Crystal record: TaTiB4 (Pmmm)

This crystal was derived from TiB2 (P6/mmm) by making a 1 + 1 superlattice of Ti and Ta (11-20) planes.

We optimised the atoms and lattice with plane-wave r2SCAN in our DFT code, keeping the symmetry. For comparison we relaxed it with PBEsol (our DFT code).

Computing times, on virtual CPUs of a shared Intel Xeon server
Method | k-points | One run
r2SCAN (our DFT code) | 13×13×8 | 1.7 min on 1 CPU
PBEsol (our DFT code) | 13×13×8 | 56 s on 1 CPU
rSCAN (Quantum ESPRESSO) | 13×13×8 | not given
MN12-L (VASP) | 13×13×8 | not given
HSE06 (our DFT code) | 12×12×8 | 78 s on 6 CPUs
HSE12s (our DFT code) | 12×12×8 | 82 s on 6 CPUs
RPA@r2SCAN (VASP) | n/a | not given
PBEsol+DMFT (w2dynamics) | 16×14×10 | not given
One run is the wall time to compute the 6-atom cell from scratch, at fixed geometry with those k-points, plus any analysis of its bands, orbitals and charges, which differs between methods. The RPA's time for a cell covers about twenty starts of its program, on the primitive cell and several k-meshes, which count as one run. DMFT's k-points and times are for primitive cells, which can have fewer atoms, and one run covers its bands and all the iterations of its loop.

The plasma energy is the unscreened one, from the bands' slopes on the Fermi surface, which was sampled on a fine grid of its own, and not on the k-mesh. It is not the plasmon's energy, which is shifted by transitions between bands. Among metals that have been measured, Drude fits to optical data mostly come within 10% of such values for simple and noble metals. They are up to about 40% lower for transition metals and their compounds, and lower still for strongly correlated ones. The mean over directions is a root mean square. Spin-orbit coupling can matter with Ta: in tests on metals with 5d elements, it lowered the plasma energy by 5% typically and 17% at most. The resistivity is only the part that phonons cause in a perfect, ordered crystal, by the Boltzmann equation with harmonic phonons and no thermal expansion. In tests, half of 74 compounds measured 1.1 to 2 times r2SCAN's value, or 1.2 to 2.1 times PBEsol's, in part from their defects. A quarter measured more, carbides often several times as much, and a few about a third less than was computed. Spin-orbit coupling is left out, and can matter with Ta: in tests with Ta, W, Re, Ir and Pt, leaving it out put the resistivity 4 to 36% low. The mean over directions is the inverse of the mean conductivity, and is near a polycrystal's value.

The crystal is orthorhombic (Pmmm). Its primitive cell in fractional coordinates:
a, b, c = 3.062, 3.254, 5.305 Å; α, β, γ = 90°, 90°, 90°
B 0 0.5 0.6636
B 0.5 0.5 0.1704
B 0 0.5 0.3364
B 0.5 0.5 0.8296
Ta 0 0 0
Ti 0.5 0 0.5

Property | Method and value
Formation energy (eV/atom) | r2SCAN gives −0.936, PBEsol gives −0.957
Volume per atom (Å³) | r2SCAN gives 8.81, PBEsol gives 8.70
Resistivity from phonons at 300 K (mean over directions), in μΩ cm | r2SCAN gives 5.63, PBEsol gives 5.14
Drude plasma energy (mean over directions), in eV | r2SCAN gives 7.07, PBEsol gives 6.99

It has no band gap in r2SCAN, and the states at the Fermi level are mainly Ti d and Ta d. It has none in HSE06 or HSE12s either. Dynamical mean-field theory (PBEsol+DMFT in w2dynamics; U = 3.7 eV and J = 0.57 eV on Ti d) describes the paramagnet at 600 K. Such results depend on U and J. The paramagnet is a Fermi liquid. It has a mass enhancement of 1.1 and no large unscreened d moment.

A sample of this composition has been made, with a cell that fits P6/mmm (Moskowitz et al., 1954).

At 0 K, r2SCAN finds no imaginary vibration in a supercell of 192 atoms. The RPA's numerical error is about 5 meV per atom in a crystal with a clear gap and 15 in one without, or at times three times that, so it doesn't resolve smaller differences. In RPA@r2SCAN (VASP), at the r2SCAN geometry, this crystal's formation energy from the elements is −0.895 eV/atom.